Relaxed structures: MgBC

Films of MgBC with (11-20) faces were cut to different thicknesses. Each has the bulk's composition, and bare surfaces. The in-plane lattice was held at the bulk's, and all atoms relaxed.

MgBC (P-6m2), relaxed in PBEsol (VASP):
{"group": "P-6m2", "cell": {"a": 2.846, "c": 3.703}, "sites": [["B", "1b", 0, 0, 0.5], ["C", "1d", "1/3", "2/3", 0.5], ["Mg", "1e", "2/3", "1/3", 0]]}

The (11-20) surface of MgBC (P-6m2), 4.3 Å film, relaxed in PBEsol (VASP):
9
Lattice="3.703 0 0 0 4.9302 0 0 0 15.8445" pbc="T T F"
Mg 0 2.636 5.997
B 1.851 0.689 6.605
C 1.851 4.109 6.6
Mg 0 0.024 7.922
C 1.851 1.613 7.922
B 1.851 3.214 7.922
B 1.851 0.689 9.24
C 1.851 4.109 9.244
Mg 0 2.636 9.848

The (11-20) surface of MgBC (P-6m2), 5.7 Å film, relaxed in PBEsol (VASP):
12
Lattice="3.703 0 0 0 4.9302 0 0 0 17.2668" pbc="T T F"
Mg 0 2.608 5.939
B 1.851 0.727 6.585
C 1.851 4.131 6.614
Mg 0 0.004 7.761
C 1.851 1.623 7.929
B 1.851 3.234 7.926
B 1.851 0.769 9.341
C 1.851 4.088 9.337
Mg 0 2.469 9.506
C 1.851 1.666 10.653
B 1.851 3.192 10.681
Mg 0 0.143 11.328

The (11-20) surface of MgBC (P-6m2), 7.1 Å film, relaxed in PBEsol (VASP):
15
Lattice="3.703 0 0 0 4.9302 0 0 0 18.689" pbc="T T F"
Mg 0 2.593 5.917
B 1.851 0.749 6.575
C 1.851 4.144 6.61
Mg 0 0.009 7.705
C 1.851 1.631 7.943
B 1.851 3.253 7.922
B 1.851 0.777 9.345
Mg 0 2.44 9.345
C 1.851 4.071 9.345
C 1.851 1.631 10.746
B 1.851 3.253 10.767
Mg 0 0.009 10.984
B 1.851 0.749 12.114
C 1.851 4.144 12.079
Mg 0 2.593 12.772
